Relaxed structures: Sn2HfGeN4

In Sn2HfGeN4, every N atom was replaced by P, As or Sb. Each began in the structure of Sn2HfGeN4, and the atoms and the lattice relaxed within its symmetry.

Sn2HfGeP4 (Cm), unstable to distortion according to a learned potential, relaxed in PBE (VASP):
{"group": "Cm", "cell": {"a": 11.17, "b": 7.085, "c": 6.442, "beta": 122.3}, "sites": [["Ge", "2a", 0.389, 0, 0.3978], ["Hf", "2a", 0.1177, 0.5, 0.1219], ["P", "2a", 0.1226, 0.5, 0.7415], ["P", "2a", 0.3748, 0, 0.0275], ["P", "4b", 0.2449, 0.2329, 0.4215], ["Sn", "2a", 0.1317, 0, 0.6043], ["Sn", "2a", 0.3744, 0.5, 0.7641]]}

Sn2HfGeP4 (Cm), unstable to distortion according to a learned potential, relaxed in r2SCAN (VASP):
{"group": "Cm", "cell": {"a": 11.072, "b": 7.059, "c": 6.404, "beta": 122.74}, "sites": [["Ge", "2a", 0.3888, 0, 0.398], ["Hf", "2a", 0.1168, 0.5, 0.1213], ["P", "2a", 0.1234, 0.5, 0.7428], ["P", "2a", 0.3725, 0, 0.0269], ["P", "4b", 0.2463, 0.2335, 0.4233], ["Sn", "2a", 0.1294, 0, 0.5969], ["Sn", "2a", 0.3765, 0.5, 0.7674]]}

Sn2HfGeAs4 (Cm), unstable to distortion according to a learned potential, relaxed in PBE (VASP):
{"group": "Cm", "cell": {"a": 11.502, "b": 7.386, "c": 6.702, "beta": 122.41}, "sites": [["As", "2a", 0.1285, 0.5, 0.7493], ["As", "2a", 0.3743, 0, 0.0239], ["As", "4b", 0.2409, 0.2321, 0.4203], ["Ge", "2a", 0.3903, 0, 0.3996], ["Hf", "2a", 0.119, 0.5, 0.1231], ["Sn", "2a", 0.1284, 0, 0.6051], ["Sn", "2a", 0.3776, 0.5, 0.7583]]}

Sn2HfGeAs4 (Cm), unstable to distortion according to a learned potential, relaxed in r2SCAN (VASP):
{"group": "Cm", "cell": {"a": 11.382, "b": 7.331, "c": 6.641, "beta": 122.83}, "sites": [["As", "2a", 0.1283, 0.5, 0.7497], ["As", "2a", 0.3722, 0, 0.024], ["As", "4b", 0.2429, 0.2328, 0.422], ["Ge", "2a", 0.3899, 0, 0.3994], ["Hf", "2a", 0.118, 0.5, 0.1224], ["Sn", "2a", 0.1269, 0, 0.598], ["Sn", "2a", 0.3789, 0.5, 0.7625]]}

Sn2HfGeSb4 (Cm), unstable to distortion according to a learned potential, relaxed in r2SCAN (VASP):
{"group": "Cm", "cell": {"a": 11.989, "b": 7.974, "c": 7.168, "beta": 123.19}, "sites": [["Ge", "2a", 0.3914, 0, 0.4032], ["Hf", "2a", 0.121, 0.5, 0.1257], ["Sb", "2a", 0.1397, 0.5, 0.7598], ["Sb", "2a", 0.3672, 0, 0.0174], ["Sb", "4b", 0.2384, 0.2319, 0.4246], ["Sn", "2a", 0.1179, 0, 0.5914], ["Sn", "2a", 0.386, 0.5, 0.7532]]}
